Crystal record: BaInAlGe2 (P3m1)

BaInAlGe2 was built from SrInAlGe2 (P3m1) by replacing Sr by Ba.

Our DFT code relaxed the cell in PBEsol, with our DFT code's soft PAW datasets, plane waves to 420 eV, Gaussian smearing of 0.1 eV.

Computing times, on virtual CPUs of a shared AMD EPYC server
Method | k-points | One run
PBEsol (our DFT code) | 10×10×5 | 40 s on 1 CPU
r2SCAN (our DFT code) | 10×10×5 | 63 s on 1 CPU
MS0 (VASP) | 10×10×5 | not given
HSE06 (our DFT code) | 8×8×4 | 52 s on 4 CPUs
HSE12s+SOC (our DFT code) | 8×8×4 | 3.8 min on 12 CPUs
One run is the wall time to compute the 5-atom cell from scratch, at fixed geometry with those k-points, plus any analysis of its bands, orbitals and charges, which differs between methods.

The plasma energy is the unscreened one, from the bands' slopes on the Fermi surface, which was sampled on a fine grid of its own, and not on the k-mesh. It is not the plasmon's energy, which is shifted by transitions between bands. Among metals that have been measured, Drude fits to optical data mostly come within 10% of such values for simple and noble metals. They are up to about 40% lower for transition metals and their compounds, and lower still for strongly correlated ones. The mean over directions is a root mean square. The product ρλ of resistivity and mean free path follows from the Fermi surface alone, which was sampled on a fine grid of its own, and not on the k-mesh. It assumes one mean free path λ for all electrons, and gives neither ρ nor λ by itself. The smaller it is, the less resistivity a thin film's or wire's surfaces add. As a guide to real films it is rough: among metals that have been measured, fits to resistivity against thickness match it for some, and are larger for most, at times tenfold. The mean over directions is a harmonic one, and can be far from the value in any one direction: here the values in the basal plane and along c differ by a factor of up to 1.6.

{"space_group": "P3m1 (No. 156)", "abc_angstrom": [4.409, 4.409, 7.725], "angles": [90, 90, 120], "sites": [["Al", "1c", 0.6667, 0.3333, 0.6317], ["Ge", "1b", 0.3333, 0.6667, 0.7325], ["Ge", "1c", 0.6667, 0.3333, 0.2728], ["Ba", "1a", 0, 0, 0.0004], ["In", "1b", 0.3333, 0.6667, 0.3746]]}

Property | PBEsol
Formation energy (eV/atom) | −0.358
Volume per atom (Å³) | 26.01
Drude plasma energy (mean over directions), in eV | 1.79
Resistivity times mean free path, ρλ (mean over directions), in 10⁻¹⁶ Ω m² | 81.8

It has no band gap in PBEsol. It has none in HSE06 or HSE12s+SOC either.

At 0 K, PBEsol finds no imaginary vibration in a supercell of 160 atoms.